Crystal record: Li3ReO4 (Imm2)

This crystal was built from Cs3ReO4 (Imm2) by replacing Cs by Li.

VASP relaxed the cell in PBEsol, with PBE PAW potentials (Li_sv, O, Re), a 520 eV cutoff, Gaussian smearing of 0.02 eV. That geometry also served for r2SCAN (Quantum ESPRESSO) and TASK (VASP). A copy was also relaxed with the machine-learned potential MACE-MPA-0+D3(BJ).

Computing times, on virtual CPUs of a shared Intel Xeon server
Method | k-points | One run
PBEsol (VASP) | 6×6×6 | not given
r2SCAN (Quantum ESPRESSO) | 6×6×6 | 7.4 min on 4 CPUs
TASK (VASP) | 6×6×6 | not given
MACE-MPA-0+D3(BJ) | n/a | under 1 s on 1 CPU
One run is the wall time to compute the 8-atom cell from scratch, at fixed geometry with those k-points, plus any analysis of its bands, orbitals and charges, which differs between methods.

The cell's proportions changed by 51% as it relaxed. A machine-learned potential finds that this structure, once disturbed, distorts and gains at least 65 meV per atom. Spin-orbit coupling is left out of the properties listed below, though the crystal holds Re. TASK is a meta-GGA for band gaps, whose exchange depends strongly on the kinetic energy density, with LDA correlation.

The crystal is orthorhombic, Imm2 (No. 44), with a = 6.230 Å, b = 7.546 Å, c = 3.995 Å. Its sites are O 4c (0.207, 0, 0.576), 4d (0, 0.257, 0.020); Li 2a (0, 0, 0.969), 4d (0, 0.200, 0.519); Re 2b (0, 1/2, 0.028). Li has 4 O at 1.95 to 2.05 Å; Re has 4 O at 1.83 Å.

Property | Method and value
Band gap (eV) | PBEsol gives 0.68, r2SCAN gives 1.26, TASK gives 1.61
Formation energy (eV/atom) | PBEsol gives −1.683, MACE-MPA-0+D3(BJ) gives −1.824
Volume per atom (Å³) | PBEsol gives 11.74, MACE-MPA-0+D3(BJ) gives 11.90
Harmonic-mean electron mass (m_e) | PBEsol gives 1.876, r2SCAN gives 2.084
Highest TO phonon at Γ (cm⁻¹) | PBEsol gives 903, MACE-MPA-0+D3(BJ) gives 902

In PBEsol the gap is indirect; the valence edge is mainly Re d and Re s; the conduction edge is mainly Re d and O p.

At 0 K, PBEsol finds it unstable, with imaginary vibration at the zone centre (down to 81i cm⁻¹).